Relaxed structures: Mg2AuGaSe4

One point defect at a time was put into Mg2AuGaSe4: Ga vacancy; Mg-on-Au antisite. The perfect cell has 32 atoms. Its lattice was held, and the atoms relaxed.

Mg2AuGaSe4 (I-42m), relaxed in PBEsol+D3 (SIESTA):
{"group": "I-42m", "cell": {"a": 5.972, "c": 11.09}, "sites": [["Au", "2a", 0, 0, 0], ["Ga", "2b", 0, 0, 0.5], ["Mg", "4d", 0, 0.5, 0.25], ["Se", "8i", 0.2357, 0.2357, 0.6228]]}

A neutral Ga vacancy in Mg2AuGaSe4 (I-42m), 32-atom cell, spin-polarized, relaxed in r2SCAN (VASP):
{"group": "I-4m2", "cell": {"a": 8.427, "c": 22.777}, "sites": [["Au", "4e", 0, 0, 0.272], ["Au", "4f", 0, 0.5, 0.5244], ["Ga", "2a", 0, 0, 0], ["Ga", "2c", 0, 0.5, 0.25], ["Ga", "2d", 0, 0.5, 0.75], ["Mg", "16j", 0.2409, 0.2543, 0.8774], ["Se", "8i", 0, 0.2217, 0.5584], ["Se", "8i", 0, 0.2383, 0.0583], ["Se", "8i", 0, 0.2568, 0.8074], ["Se", "8i", 0, 0.2751, 0.3159]]}

A neutral Ga vacancy in Mg2AuGaSe4 (I-42m), 32-atom cell, spin-polarized, relaxed in PBEsol (GPAW):
{"group": "I-4m2", "cell": {"a": 8.397, "c": 22.852}, "sites": [["Au", "4e", 0, 0, 0.2559], ["Au", "4f", 0, 0.5, 0.5228], ["Ga", "2a", 0, 0, 0], ["Ga", "2c", 0, 0.5, 0.25], ["Ga", "2d", 0, 0.5, 0.75], ["Mg", "16j", 0.2428, 0.2541, 0.6208], ["Se", "8i", 0, 0.2163, 0.5542], ["Se", "8i", 0, 0.2445, 0.0566], ["Se", "8i", 0, 0.2581, 0.81], ["Se", "8i", 0, 0.2654, 0.3138]]}

A neutral Ga vacancy in Mg2AuGaSe4 (I-42m), 32-atom cell, spin-polarized, relaxed in PBEsol+D3 (SIESTA) (doubtful):
{"group": "I-4m2", "cell": {"a": 8.446, "c": 22.18}, "sites": [["Au", "4e", 0, 0, 0.2852], ["Au", "4f", 0, 0.5, 0.5355], ["Ga", "2a", 0, 0, 0], ["Ga", "2c", 0, 0.5, 0.25], ["Ga", "2d", 0, 0.5, 0.75], ["Mg", "16j", 0.2359, 0.2585, 0.8804], ["Se", "8i", 0, 0.207, 0.5539], ["Se", "8i", 0, 0.2469, 0.805], ["Se", "8i", 0, 0.2475, 0.0549], ["Se", "8i", 0, 0.2823, 0.3205]]}

A neutral Mg-on-Au antisite in Mg2AuGaSe4 (I-42m), 32-atom cell, relaxed in r2SCAN (VASP):
{"group": "I-4m2", "cell": {"a": 8.427, "c": 22.777}, "sites": [["Au", "2b", 0, 0, 0.5], ["Au", "2c", 0, 0.5, 0.25], ["Au", "2d", 0, 0.5, 0.75], ["Ga", "4e", 0, 0, 0.2511], ["Ga", "4f", 0, 0.5, 0.5021], ["Mg", "2a", 0, 0, 0], ["Mg", "16j", 0.2487, 0.2511, 0.6264], ["Se", "8i", 0, 0.2338, 0.8102], ["Se", "8i", 0, 0.2363, 0.3116], ["Se", "8i", 0, 0.2588, 0.0609], ["Se", "8i", 0, 0.2627, 0.5624]]}

A neutral Mg-on-Au antisite in Mg2AuGaSe4 (I-42m), 32-atom cell, relaxed in PBEsol (GPAW):
{"group": "I-4m2", "cell": {"a": 8.397, "c": 22.852}, "sites": [["Au", "2b", 0, 0, 0.5], ["Au", "2c", 0, 0.5, 0.25], ["Au", "2d", 0, 0.5, 0.75], ["Ga", "4e", 0, 0, 0.251], ["Ga", "4f", 0, 0.5, 0.5025], ["Mg", "2a", 0, 0, 0], ["Mg", "16j", 0.2485, 0.2507, 0.6265], ["Se", "8i", 0, 0.2366, 0.8101], ["Se", "8i", 0, 0.239, 0.3111], ["Se", "8i", 0, 0.2598, 0.0608], ["Se", "8i", 0, 0.2598, 0.5619]]}

A neutral Mg-on-Au antisite in Mg2AuGaSe4 (I-42m), 32-atom cell, relaxed in PBEsol+D3 (SIESTA):
{"group": "I-4m2", "cell": {"a": 8.446, "c": 22.18}, "sites": [["Au", "2b", 0, 0, 0.5], ["Au", "2c", 0, 0.5, 0.25], ["Au", "2d", 0, 0.5, 0.75], ["Ga", "4e", 0, 0, 0.2509], ["Ga", "4f", 0, 0.5, 0.5018], ["Mg", "2a", 0, 0, 0], ["Mg", "16j", 0.2479, 0.2503, 0.6268], ["Se", "8i", 0, 0.2353, 0.8106], ["Se", "8i", 0, 0.2374, 0.3115], ["Se", "8i", 0, 0.2589, 0.0616], ["Se", "8i", 0, 0.2614, 0.5623]]}
